Relaxed structures: Li6AsPO8

In Li6AsPO8, every Li atom was replaced by Na, Cu, In or Au. Each began in the structure of Li6AsPO8, and the atoms and the lattice relaxed within its symmetry.

Li6AsPO8 (P23), relaxed in PBEsol (VASP):
{"group": "P23", "cell": {"a": 5.409}, "sites": [["As", "1b", 0.5, 0.5, 0.5], ["Li", "6g", 0, 0.5, 0.2426], ["O", "4e", 0.1666, 0.1666, 0.8334], ["O", "4e", 0.3175, 0.3175, 0.3175], ["P", "1a", 0, 0, 0]]}

Cu6AsPO8 (P23), unstable to distortion according to a learned potential, relaxed in PBEsol (VASP):
{"group": "P23", "cell": {"a": 5.59}, "sites": [["As", "1b", 0.5, 0.5, 0.5], ["Cu", "6g", 0, 0.5, 0.2525], ["O", "4e", 0.162, 0.162, 0.838], ["O", "4e", 0.3185, 0.3185, 0.3185], ["P", "1a", 0, 0, 0]]}

Au6AsPO8 (P23), unstable to distortion according to a learned potential, relaxed in PBEsol (VASP):
{"group": "P23", "cell": {"a": 6.073}, "sites": [["As", "1b", 0.5, 0.5, 0.5], ["Au", "6g", 0, 0.5, 0.2655], ["O", "4e", 0.149, 0.149, 0.851], ["O", "4e", 0.3313, 0.3313, 0.3313], ["P", "1a", 0, 0, 0]]}

In6AsPO8 (P23), held on the lattice of Li6AsPO8, relaxed in PBEsol (VASP):
{"group": "P23", "cell": {"a": 5.409}, "sites": [["As", "1b", 0.5, 0.5, 0.5], ["In", "6g", 0, 0.5, 0.2747], ["O", "4e", 0.1724, 0.1724, 0.8276], ["O", "4e", 0.2215, 0.2215, 0.2215], ["P", "1a", 0, 0, 0]]}
